Computed properties of Pd2As3P (P1)

This crystal was derived from PdAs2 (C2/c; itself made from PdP2 by substitution) by replacing 25% of the As by P in an ordered pattern.

Our DFT code relaxed the cell in LDA, with our DFT code's soft PAW datasets, plane waves to 420 eV, Gaussian smearing of 0.02 eV. That geometry also served for the hybrid HSE06 (VASP). A copy was also relaxed with the machine-learned potential PET-OMat-S.

Computing times, on virtual CPUs of a shared Intel Xeon (Granite Rapids) server
Method | k-points | One run
LDA (our DFT code) | 6×6×5 | 2 min on 1 CPU
HSE06 (VASP) | 3×3×3 | not given
PET-OMat-S | n/a | under 1 s on 1 CPU
One run is the wall time to compute the 6-atom cell from scratch, at fixed geometry with those k-points, plus any analysis of its bands, orbitals and charges, which differs between methods.

The HSE06 k-mesh misses a band edge, which was reached by a step of 0.22 eV along the LDA bands. The formation energy's elemental references include orthorhombic P.

The crystal is triclinic (P1). Its primitive cell in POSCAR format:
Pd2As3P
1.0
3.4487 -3.0419 -0.0324
3.4358 3.0271 0.0088
-3.1067 0.0421 5.2124
P As Pd
1 3 2
Direct
0.0847 0.316 0.3364
0.699 0.9236 0.1713
0.3118 0.0843 0.8329
0.9094 0.6709 0.6551
0.4935 0.0108 0.4966
0.0016 0.4944 0.0077

Property | LDA | HSE06 | PET-OMat-S
Band gap (eV) | 0.26 | 0.92 | n/a
Formation energy (eV/atom) | −0.331 | n/a | −0.294
Volume per atom (Å³) | 18.11 | n/a | 19.76
Bulk modulus (GPa) | 104 | n/a | 80
Shear modulus (GPa) | 50 | n/a | 36
Debye temperature from elasticity (K) | 335 | n/a | 288

At 0 K, LDA finds no imaginary vibration at the zone centre. Its LDA energy of mixing from PdAs2 and PdP2 in the C2/c structure is +15 meV/atom.